Relaxed structures: TiNb4

Films of TiNb4 with (100) faces were cut to different thicknesses. Each has the bulk's composition, and bare surfaces. Indices refer to the conventional cell of the ordered crystal (C2/m). On the cubic axes of the simpler crystal in which Ti and Nb aren't told apart, (100) is of the type {211}. The in-plane lattice was held at the bulk's, and all atoms relaxed.

TiNb4 (C2/m), relaxed in SG4 (VASP):
{"group": "C2/m", "cell": {"a": 13.592, "b": 4.577, "c": 2.81, "beta": 98.62}, "sites": [["Nb", "4i", 0.0986, 0.5, 0.4232], ["Nb", "4i", 0.1994, 0, 0.7944], ["Ti", "2a", 0, 0, 0]]}

TiNb4 (C2/m), relaxed in optB88-vdW (CP2K):
{"group": "C2/m", "cell": {"a": 13.763, "b": 4.623, "c": 2.85, "beta": 98.71}, "sites": [["Nb", "4i", 0.0983, 0.5, 0.4228], ["Nb", "4i", 0.199, 0, 0.7931], ["Ti", "2a", 0, 0, 0]]}

The (100) surface of TiNb4 (C2/m), 6.7 Å film, relaxed in r2SCAN (our DFT code):
5
Lattice="4.61 0 0 0 2.8292 0 0 0 18.3573" pbc="T T F"
Nb 2.305 0.067 6.649
Nb 0 0.927 7.813
Ti 2.305 1.796 9.179
Nb 0 2.665 10.545
Nb 2.305 0.695 11.708

The (100) surface of TiNb4 (C2/m), 6.7 Å film, relaxed in PBEsol (our DFT code):
5
Lattice="4.5717 0 0 0 2.8129 0 0 0 18.3573" pbc="T T F"
Nb 2.286 0.046 6.682
Nb 0 0.918 7.827
Ti 2.286 1.785 9.179
Nb 0 2.652 10.53
Nb 2.286 0.712 11.675

The (100) surface of TiNb4 (C2/m), 6.7 Å film, relaxed in SG4 (VASP):
5
Lattice="4.578 0 0 0 2.8098 0 0 0 18.3573" pbc="T T F"
Nb 2.289 0.019 6.672
Nb 0 0.911 7.826
Ti 2.289 1.783 9.179
Nb 0 2.655 10.531
Nb 2.289 0.738 11.685

The (100) surface of TiNb4 (C2/m), 6.7 Å film, relaxed in optB88-vdW (CP2K):
5
Lattice="4.6219 0 0 0 2.8497 0 0 0 18.3573" pbc="T T F"
Nb 2.311 0.036 6.649
Nb 0 0.915 7.817
Ti 2.311 1.809 9.179
Nb 0 2.702 10.541
Nb 2.311 0.732 11.708

The (100) surface of TiNb4 (C2/m), 13.4 Å film, relaxed in SG4 (VASP):
10
Lattice="4.578 0 0 0 2.8098 0 0 0 25.078" pbc="T T F"
Nb 2.289 0.063 6.654
Nb 0 0.896 7.842
Ti 2.289 1.76 9.107
Nb 0 2.767 10.508
Nb 2.289 0.797 11.848
Nb 0 1.743 13.23
Nb 2.289 2.583 14.57
Ti 0 0.781 15.971
Nb 2.289 1.644 17.236
Nb 0 2.477 18.424

The (100) surface of TiNb4 (C2/m), 13.4 Å film, relaxed in optB88-vdW (CP2K):
10
Lattice="4.6219 0 0 0 2.8497 0 0 0 25.078" pbc="T T F"
Nb 2.311 0.044 6.6
Nb 0 0.889 7.799
Ti 2.311 1.787 9.078
Nb 0 2.801 10.485
Nb 2.311 0.803 11.839
Nb 0 1.773 13.239
Nb 2.311 2.625 14.593
Ti 0 0.789 16
Nb 2.311 1.687 17.279
Nb 0 2.532 18.478

The (100) surface of TiNb4 (C2/m), 20.2 Å film, relaxed in r2SCAN (our DFT code):
15
Lattice="4.61 0 0 0 2.8292 0 0 0 31.7986" pbc="T T F"
Nb 2.305 0.101 6.52
Nb 0 0.921 7.722
Ti 2.305 1.786 8.984
Nb 0 2.811 10.421
Nb 2.305 0.818 11.782
Nb 0 1.766 13.171
Nb 2.305 2.575 14.564
Ti 0 0.762 15.899
Nb 2.305 1.779 17.234
Nb 0 2.588 18.628
Nb 2.305 0.706 20.017
Nb 0 1.542 21.377
Ti 2.305 2.568 22.815
Nb 0 0.603 24.077
Nb 2.305 1.423 25.279

The (100) surface of TiNb4 (C2/m), 20.2 Å film, relaxed in PBEsol (our DFT code):
15
Lattice="4.5717 0 0 0 2.8129 0 0 0 31.7986" pbc="T T F"
Nb 2.286 0.061 6.662
Nb 0 0.898 7.839
Ti 2.286 1.761 9.102
Nb 0 2.766 10.506
Nb 2.286 0.801 11.844
Nb 0 1.749 13.213
Nb 2.286 2.573 14.578
Ti 0 0.758 15.899
Nb 2.286 1.755 17.22
Nb 0 2.579 18.586
Nb 2.286 0.714 19.954
Nb 0 1.563 21.292
Ti 2.286 2.567 22.697
Nb 0 0.618 23.96
Nb 2.286 1.455 25.136

The (100) surface of TiNb4 (C2/m), 20.2 Å film, relaxed in SG4 (VASP):
15
Lattice="4.578 0 0 0 2.8098 0 0 0 31.7986" pbc="T T F"
Nb 2.289 0.058 6.642
Nb 0 0.901 7.827
Ti 2.289 1.76 9.09
Nb 0 2.764 10.498
Nb 2.289 0.806 11.839
Nb 0 1.749 13.206
Nb 2.289 2.573 14.576
Ti 0 0.757 15.899
Nb 2.289 1.751 17.223
Nb 0 2.575 18.592
Nb 2.289 0.708 19.959
Nb 0 1.559 21.3
Ti 2.289 2.563 22.709
Nb 0 0.613 23.971
Nb 2.289 1.456 25.157

The (100) surface of TiNb4 (C2/m), 20.2 Å film, relaxed in optB88-vdW (CP2K):
15
Lattice="4.6219 0 0 0 2.8497 0 0 0 31.7986" pbc="T T F"
Nb 2.311 0.046 6.558
Nb 0 0.901 7.754
Ti 2.311 1.793 9.037
Nb 0 2.802 10.446
Nb 2.311 0.807 11.795
Nb 0 1.771 13.189
Nb 2.311 2.611 14.565
Ti 0 0.768 15.899
Nb 2.311 1.774 17.233
Nb 0 2.614 18.609
Nb 2.311 0.728 20.003
Nb 0 1.583 21.352
Ti 2.311 2.592 22.761
Nb 0 0.634 24.044
Nb 2.311 1.489 25.241
